Computed properties of BaMgPdZn (R3m)

BaMgPdZn was derived from BaMgAgZn (R3m) by replacing Ag by Pd.

How was it computed?
Our DFT code relaxed the cell in r2SCAN, with our DFT code's soft PAW datasets, plane waves to 500 eV, Gaussian smearing of 0.1 eV. A copy was also relaxed with PBEsol (our DFT code).

Computing times, on virtual CPUs of a shared AMD EPYC server
Method | k-points | One run
r2SCAN (our DFT code) | 9×9×9 | 48 s on 1 CPU
PBEsol (our DFT code) | 9×9×9 | 49 s on 1 CPU
MS2 (GPAW) | 9×9×9 | not given
MN15-L (VASP) | 9×9×9 | not given
HSE06 (our DFT code) | 7×7×7 | 50 s on 4 CPUs
HSE12 (our DFT code) | 7×7×7 | 51 s on 4 CPUs
One run is the wall time to compute the 4-atom cell from scratch, at fixed geometry with those k-points, plus any analysis of its bands, orbitals and charges, which differs between methods.

The plasma energy is the unscreened one, from the bands' slopes on the Fermi surface, which was sampled on a fine grid of its own, and not on the k-mesh. It is not the plasmon's energy, which is shifted by transitions between bands. Among metals that have been measured, Drude fits to optical data mostly come within 10% of such values for simple and noble metals. They are up to about 40% lower for transition metals and their compounds, and lower still for strongly correlated ones. The mean over directions is a root mean square, and can be far from the value in any one direction: here the values in the basal plane and along c differ by a factor of up to 1.5. The resistivity is only the part that phonons cause in a perfect, ordered crystal, by the Boltzmann equation with harmonic phonons and no thermal expansion. In tests, half of 74 compounds measured 1.1 to 2 times r2SCAN's value, or 1.2 to 2.1 times PBEsol's, in part from their defects. A quarter measured more, carbides often several times as much, and a few about a third less than was computed. The mean over directions is the inverse of the mean conductivity, and is near a polycrystal's value.

Where are the atoms?
data_BaMgPdZn
_symmetry_space_group_name_H-M 'R3m'
_symmetry_Int_Tables_number 160
_cell_length_a 4.639
_cell_length_b 4.639
_cell_length_c 17.07
_cell_angle_alpha 90
_cell_angle_beta 90
_cell_angle_gamma 120
loop_
_atom_site_label
_atom_site_fract_x
_atom_site_fract_y
_atom_site_fract_z
Mg1 0 0 0.4922
Zn1 0 0 0.1918
Pd1 0 0 0.8163
Ba1 0 0 0.0005

What is known of its stability?
At 0 K, r2SCAN finds no imaginary vibration in a supercell of 256 atoms.

What does the calculation predict?
Property | Method and value
Formation energy (eV/atom) | r2SCAN gives −0.437, PBEsol gives −0.396
Volume per atom (Å³) | r2SCAN gives 26.51, PBEsol gives 25.53
Resistivity from phonons at 300 K (mean over directions), in μΩ cm | r2SCAN gives 27.6, PBEsol gives 27.3
Drude plasma energy (mean over directions), in eV | r2SCAN gives 4.70, PBEsol gives 4.62

It has no band gap in r2SCAN. It has none in HSE06 or HSE12 either. Local-orbital PBEsol in the program CP2K has no result, as it failed a test of convergence.